Relaxed structures from a DFT study of Sb on Li's site in LiNbO3 (R3c)

They can include metastable forms and reference structures, such as a clean host or a free molecule. Learned potentials proposed many of the starting structures, and made any amorphous part.

A periodic cell (Li15Nb16O48Sb, charge +4), relaxed in r2SCAN:
80
Lattice="-5.1376 -8.8986 0 -10.2753 0 0 -5.1376 -2.9662 -9.2559" pbc="T T T"
Li -12.777 -7.359 -9.241
Li -7.788 -7.381 -9.239
Li -10.26 -3.049 -9.242
Sb -5.135 -2.964 -9.16
Nb -17.78 -10.321 -8.579
Nb -12.985 -10.236 -8.579
Nb -15.465 -6.134 -8.575
Nb -10.272 -5.928 -8.512
O -9.395 -10.651 -7.796
O -14.791 -4.333 -7.796
O -6.627 -2.819 -7.792
O -12.152 -8.837 -7.656
O -9.261 -7.294 -7.667
O -11.966 -6.134 -7.672
O -6.825 -6.102 -7.663
O -9.602 -4.372 -7.665
O -11.846 -2.848 -7.659
O -14.539 -10.537 -7.632
O -17.262 -8.828 -7.631
O -14.433 -7.331 -7.629
Li -10.256 -8.902 -7.007
Li -12.847 -4.461 -7.01
Li -7.716 -4.436 -7.005
Li -15.411 -8.901 -6.776
Nb -12.832 -7.388 -6.196
Nb -7.731 -7.419 -6.197
Nb -10.263 -2.984 -6.198
Nb -5.137 -2.961 -6.089
O -16.078 -10.335 -5.35
O -13.838 -8.756 -5.353
O -8.723 -8.796 -5.371
O -13.535 -5.844 -5.365
O -8.573 -3.155 -5.362
O -10.994 -10.318 -5.34
O -16.325 -7.604 -5.347
O -11.154 -7.58 -5.317
O -8.402 -5.862 -5.323
O -11.266 -4.352 -5.325
O -6.107 -4.359 -5.331
O -13.715 -3.112 -5.336
Li -12.899 -10.37 -4.658
Li -17.944 -10.332 -4.657
Li -15.389 -5.985 -4.653
Li -10.272 -5.931 -4.694
Nb -15.407 -8.894 -3.914
Nb -10.318 -8.853 -3.935
Nb -7.721 -4.507 -3.937
Nb -12.781 -4.428 -3.938
O -11.939 -9.063 -3.005
O -6.815 -9.101 -3.05
O -14.745 -7.344 -3.043
O -9.572 -7.349 -3.017
O -11.854 -5.827 -3.013
O -6.732 -5.802 -2.995
O -9.396 -4.615 -3.013
O -4.232 -4.615 -3.038
O -12.156 -2.922 -3.001
O -7.009 -2.92 -3.042
O -9.263 -1.354 -3.044
O -4.163 -1.36 -3.038
Li -12.894 -7.45 -2.342
Li -7.646 -7.446 -2.344
Li -5.133 -2.964 -2.301
Li -10.281 -2.899 -2.341
Nb -10.275 -5.93 -1.708
Nb -5.043 -5.817 -1.687
Nb -7.659 -1.622 -1.69
Nb -2.71 -1.451 -1.686
O -13.646 -8.855 -0.744
O -8.369 -8.828 -0.713
O -6.052 -7.39 -0.746
O -11.258 -7.317 -0.735
O -13.739 -6.131 -0.705
O -8.587 -6.09 -0.728
O -10.982 -4.388 -0.732
O -5.811 -4.399 -0.717
O -8.719 -2.829 -0.708
O -3.568 -2.829 -0.723
O -6.045 -1.67 -0.715
O -11.122 -1.548 -0.745

A periodic cell (Li15Nb16O48Sb, charge +2), relaxed in r2SCAN:
80
Lattice="-5.1376 -8.8986 0 -10.2753 0 0 -5.1376 -2.9662 -9.2559" pbc="T T T"
Li -12.808 -7.361 -9.22
Li -7.762 -7.414 -9.216
Li -10.241 -3.025 -9.22
Nb -17.805 -10.35 -8.549
Nb -12.949 -10.251 -8.549
Nb -15.467 -6.099 -8.547
Nb -10.271 -5.937 -8.497
O -9.36 -10.644 -7.804
O -14.799 -4.372 -7.796
O -6.653 -2.798 -7.804
O -14.558 -10.541 -7.63
O -17.248 -8.821 -7.623
O -12.16 -8.828 -7.615
O -14.424 -7.348 -7.623
O -9.275 -7.313 -7.645
O -11.967 -6.12 -7.65
O -6.829 -6.126 -7.621
O -9.583 -4.383 -7.646
O -11.834 -2.857 -7.618
Li -10.248 -8.926 -6.99
Li -12.879 -4.47 -6.997
Li -7.697 -4.427 -6.99
Li -15.408 -8.905 -6.799
Nb -12.84 -7.405 -6.187
Nb -7.712 -7.423 -6.188
Nb -10.265 -2.975 -6.189
Nb -5.131 -2.968 -6.194
O -10.955 -10.312 -5.407
O -8.697 -8.821 -5.367
O -13.562 -5.859 -5.363
O -6.134 -4.336 -5.398
O -13.723 -3.155 -5.396
O -8.565 -3.127 -5.36
O -16.077 -10.341 -5.303
O -13.835 -8.762 -5.305
O -16.324 -7.606 -5.294
O -11.155 -7.575 -5.319
O -8.406 -5.873 -5.328
O -11.254 -4.356 -5.324
Li -12.832 -10.367 -4.639
Li -10.266 -5.936 -4.647
Li -5.15 -5.935 -4.637
Li -12.827 -1.498 -4.633
Nb -15.406 -8.901 -3.86
Nb -10.275 -8.879 -3.948
Nb -12.809 -4.46 -3.947
Nb -7.721 -4.468 -3.945
O -11.928 -9.107 -3.078
O -6.703 -5.783 -3.066
O -4.254 -4.603 -3.069
O -12.19 -2.921 -3.068
O -6.979 -2.914 -3.069
O -4.167 -1.398 -3.067
O -6.798 -9.101 -2.968
O -14.743 -7.371 -2.956
O -9.559 -7.37 -3.029
O -11.867 -5.837 -3.024
O -9.388 -4.609 -3.03
O -9.278 -1.354 -2.964
Li -12.849 -7.477 -2.302
Li -7.649 -7.404 -2.304
Li -5.133 -2.97 -2.31
Li -10.312 -2.934 -2.296
Nb -10.267 -5.942 -1.669
Nb -5.088 -5.791 -1.65
Nb -7.604 -1.594 -1.652
Nb -2.713 -1.517 -1.649
O -8.359 -8.854 -0.701
O -13.271 -8.839 -0.745
O -11.198 -7.297 -0.695
O -6.245 -7.087 -0.733
O -13.76 -6.132 -0.692
O -8.624 -6.059 -0.696
O -10.977 -4.455 -0.693
O -5.844 -4.336 -0.717
O -3.605 -2.902 -0.719
O -8.703 -2.811 -0.696
O -11.295 -1.881 -0.732
O -5.966 -1.684 -0.716
Sb -15.408 -8.899 -0.144

A periodic cell (Li15Nb16O48Sb, charge +3, atomic moments summing to 0.9 μB), relaxed in r2SCAN:
80
Lattice="-5.1376 -8.8986 0 -10.2753 0 0 -5.1376 -2.9662 -9.2559" pbc="T T T"
Li -12.799 -7.357 -9.239
Li -7.776 -7.399 -9.238
Li -10.248 -3.029 -9.23
Nb -17.791 -10.329 -8.565
Nb -12.967 -10.237 -8.567
Nb -15.47 -6.12 -8.565
Nb -10.273 -5.932 -8.507
O -9.379 -10.648 -7.806
O -14.799 -4.344 -7.804
O -6.638 -2.806 -7.806
O -9.27 -7.302 -7.657
O -11.967 -6.124 -7.66
O -9.594 -4.376 -7.654
O -14.552 -10.54 -7.636
O -17.255 -8.818 -7.629
O -12.157 -8.832 -7.635
O -14.428 -7.337 -7.626
O -6.828 -6.108 -7.643
O -11.842 -2.85 -7.64
Li -10.244 -8.923 -7.021
Li -12.869 -4.461 -7.03
Li -7.704 -4.418 -7.023
Li -15.41 -8.902 -6.788
Nb -12.837 -7.395 -6.192
Nb -7.72 -7.415 -6.195
Nb -10.266 -2.976 -6.195
Nb -5.134 -2.964 -6.143
O -10.974 -10.311 -5.379
O -8.71 -8.804 -5.372
O -13.552 -5.852 -5.363
O -6.121 -4.346 -5.366
O -13.72 -3.13 -5.368
O -8.571 -3.135 -5.363
O -16.08 -10.334 -5.329
O -13.837 -8.758 -5.329
O -16.326 -7.6 -5.32
O -11.158 -7.57 -5.314
O -8.408 -5.864 -5.325
O -11.261 -4.351 -5.325
Li -17.956 -10.357 -4.654
Li -12.867 -10.368 -4.659
Li -10.271 -5.929 -4.695
Li -15.408 -5.957 -4.646
Nb -15.408 -8.897 -3.888
Nb -10.297 -8.865 -3.947
Nb -7.724 -4.482 -3.943
Nb -12.796 -4.44 -3.944
O -4.246 -4.606 -3.057
O -6.994 -2.914 -3.06
O -4.168 -1.378 -3.058
O -11.932 -9.083 -3.043
O -6.808 -9.098 -3.009
O -14.747 -7.356 -2.998
O -9.564 -7.358 -3.021
O -11.865 -5.83 -3.017
O -6.721 -5.786 -3.031
O -9.394 -4.607 -3.02
O -12.175 -2.923 -3.032
O -9.276 -1.35 -3
Li -12.873 -7.464 -2.329
Li -7.643 -7.421 -2.329
Li -5.136 -2.967 -2.314
Li -10.299 -2.919 -2.321
Nb -10.272 -5.938 -1.696
Nb -5.065 -5.8 -1.672
Nb -7.631 -1.607 -1.673
Nb -2.718 -1.48 -1.672
O -13.453 -8.844 -0.744
O -8.371 -8.84 -0.707
O -11.23 -7.304 -0.718
O -6.156 -7.231 -0.741
O -13.751 -6.126 -0.697
O -8.607 -6.071 -0.714
O -10.978 -4.416 -0.717
O -5.829 -4.366 -0.716
O -3.585 -2.861 -0.721
O -8.71 -2.817 -0.699
O -11.216 -1.715 -0.738
O -6.008 -1.673 -0.714
Sb -15.41 -8.897 -0.024

A periodic cell (Li37Nb38O114Sb, charge +4), relaxed in r2SCAN:
190
Lattice="7.7065 10.3818 4.6279 12.8441 -1.4831 -4.6279 -5.1376 11.8649 -4.6279" pbc="T T T"
Sb 7.706 10.381 -9.18
O 8.329 9.007 -7.834
O 6.206 10.529 -7.834
O 8.585 11.606 -7.834
Li 5.131 8.914 -6.985
Li 10.264 8.883 -6.985
Li 7.725 13.343 -6.985
Nb 10.306 5.938 -6.233
Nb 2.561 10.349 -6.233
Nb 10.253 14.852 -6.233
Nb 7.707 10.38 -6.144
O 12.156 3 -5.365
O 9.275 4.581 -5.364
O 6.806 5.744 -5.378
O 11.958 5.75 -5.355
O 4.451 7.475 -5.379
O 9.586 7.492 -5.404
O 1.571 9.014 -5.355
O 6.723 8.993 -5.391
O 11.852 9.013 -5.378
O -0.909 10.218 -5.366
O 4.266 10.198 -5.405
O 9.401 10.222 -5.391
O 1.901 11.923 -5.365
O 6.998 11.927 -5.391
O 12.173 11.918 -5.377
O 4.142 13.478 -5.378
O 9.269 13.451 -5.405
O 11.946 14.638 -5.365
O 6.819 14.654 -5.379
O 9.592 16.377 -5.355
O 11.874 17.923 -5.365
Li 10.286 3.023 -4.662
Li 0.046 11.825 -4.662
Li 12.788 16.291 -4.662
Li 2.561 7.41 -4.624
Li 7.71 7.4 -4.626
Li 12.852 7.409 -4.623
Li 5.124 11.867 -4.626
Li 10.286 11.873 -4.626
Li 7.707 16.321 -4.623
Nb 10.115 0.143 -4.013
Nb -2.363 13.413 -4.013
Nb 15.368 17.584 -4.013
Nb 12.854 4.444 -3.919
Nb 7.739 4.453 -3.946
Nb -0.008 8.89 -3.92
Nb 5.116 8.894 -3.927
Nb 10.288 8.879 -3.927
Nb 2.556 13.315 -3.946
Nb 7.715 13.366 -3.927
Nb 12.823 13.372 -3.946
Nb 10.273 17.806 -3.92
O 5.813 1.537 -3.067
O 10.973 1.538 -3.066
O 3.547 3.08 -3.064
O 8.7 3.076 -3.07
O 13.864 3.07 -3.068
O 6.019 4.267 -3.061
O 11.167 4.259 -3.068
O 3.249 5.988 -3.062
O 8.39 5.983 -3.063
O 13.527 5.978 -3.05
O 0.983 7.542 -3.05
O 6.132 7.543 -3.074
O 11.276 7.526 -3.059
O -1.703 8.704 -3.067
O 3.45 8.717 -3.059
O 8.6 8.713 -3.077
O 13.739 8.717 -3.062
O 0.675 10.445 -3.068
O 5.815 10.44 -3.077
O 10.952 10.436 -3.074
O 16.109 10.428 -3.064
O -1.584 11.972 -3.065
O 3.556 11.987 -3.063
O 8.704 11.988 -3.077
O 13.845 11.976 -3.061
O 0.884 13.173 -3.07
O 6.036 13.163 -3.074
O 11.173 13.172 -3.063
O 16.311 13.163 -3.067
O 3.256 14.898 -3.061
O 8.395 14.898 -3.059
O 13.535 14.892 -3.07
O 0.995 16.442 -3.067
O 6.132 16.436 -3.063
O 11.278 16.438 -3.068
O 3.464 17.633 -3.064
O 13.731 17.63 -3.065
O 10.959 19.368 -3.068
O 8.581 -0.142 -3.033
O -1.844 14.885 -3.033
O 16.384 16.399 -3.033
O 8.609 17.623 -3.05
Li 7.672 1.505 -2.284
Li 10.282 5.934 -2.34
Li 15.371 5.909 -2.332
Li 0.002 5.978 -2.332
Li 5.145 5.967 -2.323
Li 2.569 10.373 -2.34
Li 7.707 10.38 -2.338
Li 12.81 10.368 -2.323
Li 0.038 14.848 -2.284
Li 5.166 14.805 -2.323
Li 10.269 14.833 -2.34
Li 15.41 14.788 -2.284
Li 7.747 19.254 -2.332
Nb 5.176 3.033 -1.681
Nb 0.09 3.09 -1.735
Nb 17.828 7.429 -1.735
Nb 15.334 11.862 -1.681
Nb 2.61 16.244 -1.681
Nb 5.202 20.62 -1.735
Nb 10.292 2.949 -1.627
Nb 2.566 7.412 -1.611
Nb 7.703 7.42 -1.625
Nb 12.848 7.411 -1.611
Nb -0.021 11.856 -1.627
Nb 5.146 11.863 -1.626
Nb 10.272 11.856 -1.626
Nb 7.707 16.316 -1.611
Nb 12.849 16.334 -1.626
O 4.131 1.565 -0.788
O 6.798 2.78 -0.754
O 1.557 6.047 -0.754
O 6.695 6.059 -0.756
O 9.382 7.231 -0.755
O 14.536 7.221 -0.754
O 7.018 8.961 -0.767
O 4.142 10.505 -0.754
O 9.281 10.493 -0.767
O 6.823 11.688 -0.768
O 11.955 11.665 -0.756
O 17.13 11.691 -0.788
O 4.471 13.417 -0.755
O 9.598 13.405 -0.754
O 14.744 13.394 -0.753
O 1.579 14.967 -0.753
O 1.86 17.885 -0.788
O 7.029 17.874 -0.753
O 1.67 2.772 -0.739
O 4.44 4.49 -0.737
O 9.583 4.503 -0.747
O 11.857 6.048 -0.747
O 4.237 7.233 -0.736
O 12.168 8.949 -0.736
O 1.881 8.953 -0.746
O 17.314 8.956 -0.739
O 14.442 10.496 -0.737
O 1.68 11.695 -0.747
O 11.859 14.943 -0.747
O 6.716 14.959 -0.735
O 9.384 16.141 -0.747
O 4.239 16.155 -0.738
O 4.136 19.413 -0.739
Li 5.146 8.91 -0.079
Li 10.261 8.898 -0.079
Li 7.713 13.333 -0.08
Li 2.558 4.5 -0.001
Li 7.675 4.453 -0.04
Li 15.373 8.862 -0.001
Li 12.856 13.316 -0.039
Li 2.589 13.371 -0.039
Li 5.189 17.779 -0.001
Nb 10.249 5.862 0.638
Nb 2.522 10.437 0.639
Nb 10.348 14.841 0.639
Nb 5.14 5.938 0.7
Nb 7.706 10.38 0.669
Nb 12.836 10.378 0.699
Nb 5.142 14.824 0.699
O 8.699 9.017 1.547
O 6.03 10.204 1.547
O 8.392 11.922 1.546
O 3.46 5.744 1.579
O 5.825 7.477 1.589
O 10.974 7.453 1.558
O 3.539 9.014 1.559
O 13.846 9.022 1.578
O 11.162 10.203 1.59
O 6.133 13.461 1.59
O 8.607 14.674 1.558
O 5.814 16.376 1.578
Li 7.697 7.427 2.228
Li 10.27 11.848 2.227
Li 5.154 11.866 2.227
O 6.857 8.84 3.842
O 9.466 10.414 3.843
O 6.798 11.887 3.842

A periodic cell (Li37Nb38O114Sb, charge +2), relaxed in r2SCAN:
190
Lattice="7.7065 10.3818 4.6279 12.8441 -1.4831 -4.6279 -5.1376 11.8649 -4.6279" pbc="T T T"
O 8.313 8.979 -7.828
O 6.188 10.558 -7.829
O 8.617 11.61 -7.828
Li 5.137 8.916 -6.981
Li 10.255 8.89 -6.984
Li 7.722 13.338 -6.981
Nb 10.297 5.942 -6.224
Nb 2.565 10.357 -6.224
Nb 7.705 10.383 -6.218
Nb 10.254 14.846 -6.224
O 12.159 3.113 -5.379
O 6.808 5.758 -5.36
O 4.448 7.465 -5.351
O 9.575 7.497 -5.397
O 6.715 9.012 -5.41
O -0.815 10.162 -5.379
O 4.272 10.207 -5.397
O 9.388 10.211 -5.411
O 7.014 11.926 -5.41
O 12.159 11.917 -5.36
O 9.27 13.444 -5.397
O 4.149 13.472 -5.36
O 6.808 14.664 -5.351
O 11.774 17.873 -5.379
O 9.283 4.585 -5.349
O 11.957 5.79 -5.344
O 1.602 8.997 -5.343
O 11.863 9.019 -5.349
O 1.896 11.915 -5.348
O 11.938 14.648 -5.349
O 9.557 16.361 -5.343
Li 10.282 3.021 -4.631
Li 2.569 7.4 -4.607
Li 7.702 7.418 -4.619
Li 12.857 7.425 -4.607
Li 0.043 11.833 -4.631
Li 5.14 11.868 -4.62
Li 10.274 11.862 -4.62
Li 7.691 16.323 -4.607
Li 12.793 16.294 -4.631
Nb 10.152 0.138 -3.957
Nb -2.39 13.385 -3.957
Nb 15.354 17.623 -3.956
Nb 7.73 4.466 -3.926
Nb 12.844 4.46 -3.906
Nb 0.007 8.892 -3.906
Nb 5.126 8.906 -3.923
Nb 10.273 8.887 -3.924
Nb 2.569 13.319 -3.926
Nb 7.716 13.354 -3.923
Nb 12.816 13.361 -3.926
Nb 10.264 17.793 -3.906
O 5.817 1.549 -3.055
O 13.841 3.081 -3.054
O 6.024 4.289 -3.057
O 3.256 5.989 -3.052
O 6.139 7.554 -3.06
O -1.686 8.72 -3.055
O 8.591 8.728 -3.058
O 13.734 8.727 -3.053
O 5.829 10.442 -3.058
O 10.939 10.44 -3.06
O 8.695 11.978 -3.058
O 13.824 11.973 -3.057
O 6.038 13.154 -3.06
O 16.299 13.164 -3.055
O 3.269 14.885 -3.056
O 1 16.434 -3.055
O 6.125 16.432 -3.053
O 10.961 19.347 -3.054
O 8.556 -0.149 -3.031
O 10.955 1.569 -3.028
O 3.546 3.08 -3.034
O 8.695 3.096 -3.044
O 11.167 4.281 -3.035
O 8.394 5.998 -3.047
O 13.529 6.006 -3.047
O 1.004 7.527 -3.047
O 11.258 7.537 -3.048
O 3.464 8.729 -3.048
O 0.691 10.435 -3.035
O 16.11 10.431 -3.034
O -1.551 11.975 -3.028
O 3.565 11.978 -3.047
O 0.9 13.17 -3.044
O 11.157 13.171 -3.047
O -1.841 14.911 -3.03
O 8.394 14.882 -3.048
O 13.521 14.882 -3.043
O 11.259 16.432 -3.035
O 16.401 16.384 -3.031
O 3.461 17.637 -3.034
O 8.583 17.614 -3.047
O 13.713 17.602 -3.027
Li 7.684 1.502 -2.282
Li 10.274 5.945 -2.306
Li 15.365 5.904 -2.312
Li -0.002 5.988 -2.312
Li 5.142 5.965 -2.313
Li 2.579 10.378 -2.306
Li 7.706 10.382 -2.298
Li 12.813 10.371 -2.313
Li 0.026 14.841 -2.282
Li 5.162 14.811 -2.313
Li 10.265 14.825 -2.306
Li 15.407 14.803 -2.282
Li 7.754 19.255 -2.312
Nb 0.045 3.112 -1.677
Nb 17.832 7.382 -1.677
Nb 5.242 20.653 -1.678
Nb 5.186 3.021 -1.646
Nb 10.277 2.972 -1.594
Nb 2.566 7.42 -1.599
Nb 7.703 7.429 -1.601
Nb 12.841 7.412 -1.6
Nb 0.003 11.859 -1.593
Nb 5.149 11.861 -1.601
Nb 10.264 11.856 -1.602
Nb 15.34 11.88 -1.646
Nb 2.591 16.245 -1.646
Nb 7.71 16.314 -1.6
Nb 12.837 16.313 -1.593
O 2.14 0.049 -0.755
O 19.44 10.728 -0.754
O 1.538 20.371 -0.752
O 4.21 1.633 -0.708
O 1.649 2.771 -0.719
O 6.829 2.795 -0.743
O 4.443 4.514 -0.743
O 9.572 4.524 -0.726
O 1.579 6.061 -0.724
O 6.709 6.058 -0.743
O 11.842 6.05 -0.742
O 4.248 7.233 -0.745
O 14.511 7.238 -0.724
O 9.379 7.251 -0.727
O 17.327 8.943 -0.719
O 1.885 8.966 -0.742
O 7.024 8.963 -0.716
O 12.163 8.963 -0.745
O 4.157 10.499 -0.726
O 9.276 10.502 -0.716
O 14.42 10.491 -0.743
O 1.7 11.697 -0.727
O 6.817 11.684 -0.716
O 11.949 11.682 -0.743
O 17.032 11.729 -0.709
O 4.459 13.408 -0.743
O 9.581 13.398 -0.727
O 14.716 13.417 -0.743
O 1.573 14.936 -0.743
O 11.846 14.927 -0.726
O 6.706 14.952 -0.745
O 4.254 16.143 -0.743
O 9.39 16.132 -0.742
O 1.877 17.785 -0.709
O 7.027 17.849 -0.724
O 4.141 19.436 -0.719
Li 2.559 4.473 0.015
Li 7.689 4.459 -0.002
Li 5.138 8.886 -0.028
Li 10.286 8.908 -0.029
Li 15.397 8.88 0.014
Li 12.844 13.33 -0.002
Li 2.583 13.359 -0.002
Li 7.693 13.355 -0.029
Li 5.161 17.795 0.014
Nb 5.125 5.921 0.698
Nb 10.254 5.894 0.685
Nb 2.543 10.418 0.685
Nb 7.705 10.382 0.728
Nb 12.859 10.378 0.698
Nb 5.132 14.847 0.698
Nb 10.318 14.833 0.685
O 3.451 5.747 1.587
O 5.793 7.475 1.551
O 11.002 7.457 1.557
O 3.524 8.99 1.556
O 8.701 9.037 1.633
O 13.847 9.016 1.587
O 6.042 10.194 1.634
O 11.179 10.18 1.55
O 8.374 11.918 1.633
O 6.143 13.492 1.551
O 8.589 14.7 1.556
O 5.819 16.384 1.587
Li 7.663 7.426 2.298
Li 10.289 11.822 2.298
Li 5.166 11.899 2.297
Sb 7.705 10.384 4.492

A periodic cell (Li37Nb38O114Sb, charge +3, atomic moments summing to 0.9 μB), relaxed in r2SCAN:
190
Lattice="7.7065 10.3818 4.6279 12.8441 -1.4831 -4.6279 -5.1376 11.8649 -4.6279" pbc="T T T"
O 8.325 8.996 -7.847
O 6.197 10.541 -7.848
O 8.597 11.611 -7.847
Li 5.137 8.916 -7
Li 10.261 8.89 -7.001
Li 7.723 13.339 -6.999
Nb 10.302 5.941 -6.233
Nb 2.562 10.355 -6.233
Nb 7.707 10.382 -6.192
Nb 10.255 14.851 -6.233
O 12.153 3.056 -5.38
O 9.28 4.583 -5.365
O 6.808 5.749 -5.375
O 11.959 5.768 -5.356
O 4.451 7.47 -5.372
O 9.579 7.493 -5.408
O 1.582 9.007 -5.356
O 6.722 9.003 -5.41
O 11.857 9.02 -5.371
O -0.862 10.195 -5.379
O 4.268 10.206 -5.407
O 9.393 10.22 -5.409
O 1.897 11.92 -5.366
O 7.005 11.924 -5.41
O 12.169 11.922 -5.375
O 9.272 13.449 -5.408
O 4.141 13.477 -5.376
O 11.942 14.646 -5.365
O 6.81 14.659 -5.37
O 9.577 16.374 -5.356
O 11.827 17.896 -5.38
Li 10.279 3.019 -4.646
Li 2.567 7.408 -4.625
Li 7.707 7.407 -4.631
Li 12.853 7.419 -4.624
Li 0.042 11.838 -4.646
Li 5.13 11.87 -4.631
Li 10.283 11.871 -4.631
Li 7.7 16.321 -4.625
Li 12.798 16.293 -4.646
Nb 10.13 0.141 -3.989
Nb -2.376 13.402 -3.989
Nb 15.363 17.605 -3.989
Nb 7.732 4.46 -3.942
Nb 12.851 4.453 -3.918
Nb -0.001 8.891 -3.917
Nb 5.12 8.902 -3.932
Nb 10.281 8.883 -3.932
Nb 2.564 13.321 -3.942
Nb 7.716 13.362 -3.932
Nb 12.822 13.366 -3.942
Nb 10.268 17.802 -3.917
O 5.816 1.546 -3.067
O 10.964 1.55 -3.058
O 3.546 3.083 -3.056
O 8.698 3.086 -3.066
O 13.851 3.077 -3.067
O 6.021 4.276 -3.066
O 11.167 4.269 -3.055
O 3.253 5.989 -3.063
O 8.391 5.991 -3.06
O 13.528 5.994 -3.055
O 0.995 7.534 -3.055
O 6.134 7.549 -3.072
O 11.269 7.532 -3.06
O -1.693 8.713 -3.068
O 3.456 8.722 -3.06
O 8.596 8.72 -3.075
O 13.737 8.722 -3.063
O 0.681 10.441 -3.055
O 5.822 10.442 -3.074
O 10.946 10.438 -3.072
O 16.108 10.429 -3.056
O -1.571 11.978 -3.058
O 3.561 11.985 -3.06
O 8.7 11.984 -3.074
O 13.837 11.977 -3.066
O 0.891 13.172 -3.066
O 6.038 13.16 -3.073
O 11.167 13.171 -3.06
O 16.303 13.164 -3.067
O 3.26 14.894 -3.066
O 8.394 14.893 -3.06
O 13.53 14.89 -3.066
O 0.999 16.437 -3.067
O 6.128 16.436 -3.063
O 11.27 16.437 -3.055
O 3.464 17.635 -3.056
O 8.595 17.618 -3.055
O 13.727 17.619 -3.058
O 10.961 19.356 -3.067
O 8.562 -0.147 -3.045
O -1.84 14.904 -3.044
O 16.396 16.389 -3.045
Li 7.68 1.506 -2.292
Li 10.276 5.939 -2.327
Li 15.375 5.907 -2.325
Li -0.003 5.979 -2.325
Li 5.142 5.958 -2.324
Li 2.574 10.379 -2.327
Li 7.707 10.382 -2.325
Li 12.821 10.374 -2.324
Li 0.032 14.844 -2.292
Li 5.157 14.816 -2.324
Li 10.27 14.83 -2.327
Li 15.407 14.798 -2.292
Li 7.749 19.261 -2.325
Nb 5.177 3.023 -1.669
Nb 0.065 3.104 -1.713
Nb 17.829 7.404 -1.713
Nb 15.344 11.872 -1.669
Nb 2.598 16.252 -1.67
Nb 5.223 20.639 -1.713
Nb 10.281 2.965 -1.618
Nb 2.564 7.418 -1.61
Nb 7.703 7.425 -1.62
Nb 12.845 7.411 -1.61
Nb -0.005 11.86 -1.618
Nb 5.147 11.863 -1.62
Nb 10.268 11.858 -1.62
Nb 7.71 16.318 -1.61
Nb 12.842 16.321 -1.617
O 1.953 0.044 -0.778
O 4.165 1.593 -0.761
O 6.808 2.79 -0.751
O 11.847 6.048 -0.752
O 6.703 6.059 -0.755
O 1.882 8.963 -0.752
O 19.536 10.568 -0.777
O 11.952 11.676 -0.754
O 17.089 11.712 -0.76
O 4.463 13.414 -0.755
O 14.731 13.402 -0.752
O 1.579 14.957 -0.751
O 9.389 16.137 -0.751
O 1.865 17.845 -0.761
O 1.628 20.536 -0.777
O 1.66 2.78 -0.738
O 4.443 4.502 -0.748
O 9.576 4.515 -0.744
O 1.566 6.055 -0.745
O 4.242 7.232 -0.746
O 9.38 7.241 -0.745
O 14.524 7.23 -0.745
O 17.313 8.949 -0.74
O 7.023 8.962 -0.745
O 12.168 8.958 -0.747
O 4.147 10.504 -0.746
O 9.278 10.501 -0.744
O 14.431 10.497 -0.748
O 1.69 11.698 -0.743
O 6.817 11.685 -0.744
O 9.59 13.404 -0.746
O 11.853 14.935 -0.743
O 6.709 14.959 -0.747
O 4.245 16.15 -0.747
O 7.029 17.864 -0.746
O 4.143 19.42 -0.74
Li 2.56 4.482 0.001
Li 7.685 4.458 -0.021
Li 5.141 8.896 -0.047
Li 10.277 8.905 -0.048
Li 15.39 8.877 0.001
Li 7.701 13.349 -0.048
Li 12.848 13.328 -0.02
Li 2.585 13.364 -0.02
Li 5.17 17.791 0.001
Nb 5.131 5.931 0.691
Nb 10.255 5.885 0.659
Nb 2.537 10.423 0.659
Nb 7.706 10.382 0.692
Nb 12.849 10.378 0.691
Nb 5.138 14.838 0.691
Nb 10.325 14.839 0.659
O 10.994 7.46 1.548
O 3.532 8.996 1.547
O 8.592 14.69 1.547
O 3.457 5.746 1.576
O 5.806 7.476 1.562
O 8.7 9.029 1.587
O 13.846 9.021 1.577
O 6.036 10.198 1.587
O 11.172 10.19 1.561
O 8.381 11.92 1.588
O 6.139 13.481 1.562
O 5.816 16.38 1.577
Li 7.68 7.437 2.262
Li 10.27 11.831 2.261
Li 5.17 11.877 2.261
Sb 7.708 10.381 4.589
